Crystal record: SrCo4Zn2 (I4/mcm)

The starting structure is that of SrCu4Sn2 (I4/mcm), with Cu replaced by Co, and Sn replaced by Zn.

VASP relaxed the atoms and the lattice in PBE, with PBE PAW potentials (Co, Zn, Sr_sv), a 520 eV cutoff, Gaussian smearing of 0.1 eV and 5×5×5 k-points along the computed cell's own vectors. The spins are collinear and spin–orbit coupling is left out, so no moment has an orbital part. An atom's moment is the part within a sphere round it, so the atoms' moments needn't add up to the cell's. In a test, such moments on V to Ni lay typically 0.2 to 0.4 μB from measured ordered moments. In a test, a search of spin orders like the one below ended with antiparallel spins for three in four known antiferromagnets, and with parallel ones for seven in eight ferromagnets.

Computing times, on virtual CPUs of a shared server
Method | k-points | Work | Runs | Total CPU time
PBE (VASP) | 5×5×5 | 1 cell of 14 atoms, relaxed | 5 | 3.7 h
A total includes any relaxation, mostly from another method's geometry, and further runs for band edges, spin states, other properties or references, whose cells and meshes can differ.

The PBE formation energy is against the pure elements, each relaxed by the same method, and has no fitted corrections. In a test on known compounds, such values lay typically 0.05 eV per atom from measured enthalpies, and over 0.18 in one case of ten.

The crystal is tetragonal, I4/mcm (No. 140), with a = 7.760 Å, c = 7.331 Å. These and the sites are of the conventional cell, and the computed one has 14 atoms.

Element | Site | Position | Spin moment in PBE (μB)
Co | 16l | 0.3751, 0.1249, 0.1605 | 1.44
Zn | 8h | 0.1707, 0.3293, 0 | −0.06
Sr | 4a | 0, 0, 1/4 | −0.05

Net spin moment of the 14-atom cell: PBE gives 10.66 μB
Formation energy: PBE gives 0.042 eV/atom
Volume: PBE gives 15.77 Å³ per atom

In PBE the state given has parallel spins, and no gap or one of under 0.1 eV. Its spins started with sizes of 2.5 μB on Co. The crystal was first relaxed from a start with parallel spins, and two other patterns of signs were then tried at that geometry. The first state is the one given. The nearest other had antiparallel spins that cancel, and lay 3 meV per atom of Co above it. So small a difference leaves the true order open. The relaxation kept the symmetry of the atoms and their starting spins. Any distortions of under 0.02 Å were then averaged out.

As the formation energy is positive, the crystal is unstable against its elements in this method.